Relaxed structures: Pb7S6Se

A uniaxial stress strained Pb7S6Se along [001]. Positive strain is tensile. Indices refer to the conventional cell of the ordered crystal (C2/m). On the cubic axes of the simpler crystal in which S and Se aren't told apart, [001] is of the type <111>. The atoms and the rest of the lattice relaxed, so that the only stress is the imposed one.

Pb7S6Se (C2/m), relaxed in PBEsol (our DFT code):
{"group": "C2/m", "cell": {"a": 18.283, "b": 4.194, "c": 10.27, "beta": 112.0}, "sites": [["Pb", "2c", 0, 0, 0.5], ["Pb", "4i", 0.0738, 0.5, 0.2228], ["Pb", "4i", 0.1448, 0, 0.9262], ["Pb", "4i", 0.215, 0.5, 0.645], ["S", "4i", 0.0718, 0.5, 0.7133], ["S", "4i", 0.1443, 0, 0.4339], ["S", "4i", 0.2124, 0.5, 0.142], ["Se", "2a", 0, 0, 0]]}

Pb7S6Se (C2/m), -1% uniaxial strain along [001], relaxed in r2SCAN (our DFT code):
{"group": "C2/m", "cell": {"a": 18.535, "b": 4.26, "c": 10.292, "beta": 111.73}, "sites": [["Pb", "2c", 0, 0, 0.5], ["Pb", "4i", 0.074, 0.5, 0.2223], ["Pb", "4i", 0.1446, 0, 0.9262], ["Pb", "4i", 0.2146, 0.5, 0.6446], ["S", "4i", 0.0719, 0.5, 0.7132], ["S", "4i", 0.1442, 0, 0.4336], ["S", "4i", 0.2125, 0.5, 0.142], ["Se", "2a", 0, 0, 0]]}

Pb7S6Se (C2/m), -1% uniaxial strain along [001], relaxed in PBE (VASP):
{"group": "C2/m", "cell": {"a": 18.639, "b": 4.283, "c": 10.352, "beta": 111.73}, "sites": [["Pb", "2c", 0, 0, 0.5], ["Pb", "4i", 0.074, 0.5, 0.2225], ["Pb", "4i", 0.1447, 0, 0.9262], ["Pb", "4i", 0.2147, 0.5, 0.6446], ["S", "4i", 0.0719, 0.5, 0.7133], ["S", "4i", 0.1442, 0, 0.4335], ["S", "4i", 0.2126, 0.5, 0.1421], ["Se", "2a", 0, 0, 0]]}

Pb7S6Se (C2/m), -1% uniaxial strain along [001], relaxed in PBEsol (our DFT code):
{"group": "C2/m", "cell": {"a": 18.313, "b": 4.209, "c": 10.168, "beta": 111.73}, "sites": [["Pb", "2c", 0, 0, 0.5], ["Pb", "4i", 0.0739, 0.5, 0.2228], ["Pb", "4i", 0.1448, 0, 0.9261], ["Pb", "4i", 0.215, 0.5, 0.6451], ["S", "4i", 0.0718, 0.5, 0.7133], ["S", "4i", 0.1444, 0, 0.434], ["S", "4i", 0.2122, 0.5, 0.1418], ["Se", "2a", 0, 0, 0]]}

Pb7S6Se (C2/m), +1% uniaxial strain along [001], relaxed in r2SCAN (our DFT code):
{"group": "C2/m", "cell": {"a": 18.478, "b": 4.231, "c": 10.5, "beta": 112.27}, "sites": [["Pb", "2c", 0, 0, 0.5], ["Pb", "4i", 0.074, 0.5, 0.2222], ["Pb", "4i", 0.1446, 0, 0.9265], ["Pb", "4i", 0.2145, 0.5, 0.6446], ["S", "4i", 0.0719, 0.5, 0.7134], ["S", "4i", 0.1441, 0, 0.4334], ["S", "4i", 0.2128, 0.5, 0.1423], ["Se", "2a", 0, 0, 0]]}

Pb7S6Se (C2/m), +1% uniaxial strain along [001], relaxed in PBE (VASP):
{"group": "C2/m", "cell": {"a": 18.586, "b": 4.255, "c": 10.561, "beta": 112.27}, "sites": [["Pb", "2c", 0, 0, 0.5], ["Pb", "4i", 0.074, 0.5, 0.2224], ["Pb", "4i", 0.1447, 0, 0.9265], ["Pb", "4i", 0.2145, 0.5, 0.6447], ["S", "4i", 0.0719, 0.5, 0.7134], ["S", "4i", 0.144, 0, 0.4333], ["S", "4i", 0.2129, 0.5, 0.1424], ["Se", "2a", 0, 0, 0]]}

Pb7S6Se (C2/m), +1% uniaxial strain along [001], relaxed in PBEsol (our DFT code):
{"group": "C2/m", "cell": {"a": 18.255, "b": 4.18, "c": 10.373, "beta": 112.27}, "sites": [["Pb", "2c", 0, 0, 0.5], ["Pb", "4i", 0.0738, 0.5, 0.2227], ["Pb", "4i", 0.1448, 0, 0.9264], ["Pb", "4i", 0.2149, 0.5, 0.645], ["S", "4i", 0.0718, 0.5, 0.7134], ["S", "4i", 0.1443, 0, 0.4338], ["S", "4i", 0.2125, 0.5, 0.1421], ["Se", "2a", 0, 0, 0]]}

Pb7S6Se (C2/m), +2% uniaxial strain along [001], relaxed in r2SCAN (our DFT code):
{"group": "C2/m", "cell": {"a": 18.452, "b": 4.217, "c": 10.604, "beta": 112.54}, "sites": [["Pb", "2c", 0, 0, 0.5], ["Pb", "4i", 0.0739, 0.5, 0.2223], ["Pb", "4i", 0.1447, 0, 0.9266], ["Pb", "4i", 0.2145, 0.5, 0.6447], ["S", "4i", 0.0719, 0.5, 0.7135], ["S", "4i", 0.144, 0, 0.4333], ["S", "4i", 0.213, 0.5, 0.1425], ["Se", "2a", 0, 0, 0]]}

Pb7S6Se (C2/m), +2% uniaxial strain along [001], relaxed in PBE (VASP):
{"group": "C2/m", "cell": {"a": 18.561, "b": 4.242, "c": 10.666, "beta": 112.54}, "sites": [["Pb", "2c", 0, 0, 0.5], ["Pb", "4i", 0.0739, 0.5, 0.2225], ["Pb", "4i", 0.1447, 0, 0.9265], ["Pb", "4i", 0.2145, 0.5, 0.6447], ["S", "4i", 0.0718, 0.5, 0.7135], ["S", "4i", 0.144, 0, 0.4333], ["S", "4i", 0.2131, 0.5, 0.1425], ["Se", "2a", 0, 0, 0]]}

Pb7S6Se (C2/m), +2% uniaxial strain along [001], relaxed in PBEsol (our DFT code):
{"group": "C2/m", "cell": {"a": 18.227, "b": 4.166, "c": 10.476, "beta": 112.54}, "sites": [["Pb", "2c", 0, 0, 0.5], ["Pb", "4i", 0.0738, 0.5, 0.2228], ["Pb", "4i", 0.1448, 0, 0.9265], ["Pb", "4i", 0.2149, 0.5, 0.6451], ["S", "4i", 0.0718, 0.5, 0.7135], ["S", "4i", 0.1442, 0, 0.4337], ["S", "4i", 0.2126, 0.5, 0.1422], ["Se", "2a", 0, 0, 0]]}

Pb7S6Se (C2/m), +2% uniaxial strain along [001], other dimensions held, relaxed in r2SCAN (our DFT code):
{"group": "C2/m", "cell": {"a": 18.559, "b": 4.245, "c": 10.604, "beta": 112.4}, "sites": [["Pb", "2c", 0, 0, 0.5], ["Pb", "4i", 0.0741, 0.5, 0.2222], ["Pb", "4i", 0.1446, 0, 0.9266], ["Pb", "4i", 0.2143, 0.5, 0.6445], ["S", "4i", 0.0719, 0.5, 0.7134], ["S", "4i", 0.1439, 0, 0.4332], ["S", "4i", 0.213, 0.5, 0.1425], ["Se", "2a", 0, 0, 0]]}

Pb7S6Se (C2/m), +2% uniaxial strain along [001], other dimensions held, relaxed in PBE (VASP):
{"group": "C2/m", "cell": {"a": 18.664, "b": 4.269, "c": 10.666, "beta": 112.4}, "sites": [["Pb", "2c", 0, 0, 0.5], ["Pb", "4i", 0.074, 0.5, 0.2224], ["Pb", "4i", 0.1447, 0, 0.9265], ["Pb", "4i", 0.2144, 0.5, 0.6446], ["S", "4i", 0.0719, 0.5, 0.7134], ["S", "4i", 0.1439, 0, 0.4331], ["S", "4i", 0.2131, 0.5, 0.1426], ["Se", "2a", 0, 0, 0]]}

Pb7S6Se (C2/m), +2% uniaxial strain along [001], other dimensions held, relaxed in PBEsol (our DFT code):
{"group": "C2/m", "cell": {"a": 18.335, "b": 4.194, "c": 10.476, "beta": 112.4}, "sites": [["Pb", "2c", 0, 0, 0.5], ["Pb", "4i", 0.0739, 0.5, 0.2226], ["Pb", "4i", 0.1448, 0, 0.9264], ["Pb", "4i", 0.2148, 0.5, 0.6449], ["S", "4i", 0.0718, 0.5, 0.7135], ["S", "4i", 0.1441, 0, 0.4335], ["S", "4i", 0.2127, 0.5, 0.1423], ["Se", "2a", 0, 0, 0]]}
